Computed properties of Ba2AuAs (R3m)

This crystal was modelled from Ba2AuAs (Fm-3m) by relaxing it anew from a structure of space group R3m.

How was it computed?
Structure relaxed by r2SCAN in the program VASP. Also run on that structure: the hybrid HSE06 (VASP).

Computing times, on virtual CPUs of a shared Intel Xeon server
Method | k-points | One run
r2SCAN (VASP) | 7×7×7 | not given
MS2 (GPAW) | 7×7×7 | 8.4 min on 2 CPUs
HSE06 (VASP) | 3×3×3 | not given
One run is the wall time to compute the 4-atom cell from scratch, at fixed geometry with those k-points, plus any analysis of its bands, orbitals and charges, which differs between methods. Semilocal runs correct the energies, forces and stresses of HSE06 (VASP) for a coarse k-mesh, and a single run's time leaves them out.

A mobility here is the drift mobility that phonons alone allow, with no impurities, defects or alloy disorder; a Hall mobility can be 0.6 to 2 times that. It is from the Boltzmann equation at the r2SCAN geometry, with bands fitted to a separate HSE06 run and spin–orbit coupling added. The phonons and couplings are PBEsol's, as the program for them takes no meta-GGA. The phonons are adjusted to match the speeds of sound and zone-centre vibrations of r2SCAN (VASP), and PBEsol's permittivity is lowered by a rule tuned to measured ones. In tests with r2SCAN the mobility was 0.7 to 1.2 times the highest measured one for the purest crystals (Si, Ge, GaAs and InP). Across 33 crystals this ratio was typically 1.3, as it was with PBEsol, and between 0.8 and 5 in four cases out of five. A change of under about 10% can be numerical. The HSE06 k-mesh is coarse, which can put its gap about 0.05 eV off.

Where are the atoms?
The crystal is trigonal (R3m). Its primitive cell in extended XYZ format, in Å:
4
Lattice="-4.7112 0 0 2.3556 -4.08 0 2.3556 1.36 7.9441" pbc="T T T"
As -2.356 -1.36 1.757
Ba 0 -2.72 7.932
Ba 0 -2.72 3.498
Au 2.356 -1.36 5.69

What does the calculation predict?
Property | Method and value
Band gap (eV) | r2SCAN gives 0.86, HSE06 gives 1.11
Formation energy (eV/atom) | r2SCAN gives −1.081
Volume per atom (Å³) | r2SCAN gives 38.17
Electron mobility at 300 K (mean over directions), in cm²/(V s) | r2SCAN gives 90

In r2SCAN the gap is indirect; the valence edge is mainly As p.

What is known of its stability?
At 0 K, r2SCAN finds no imaginary vibration at the zone centre. In r2SCAN another structure, of space group Fm-3m, lies 65 meV/atom lower.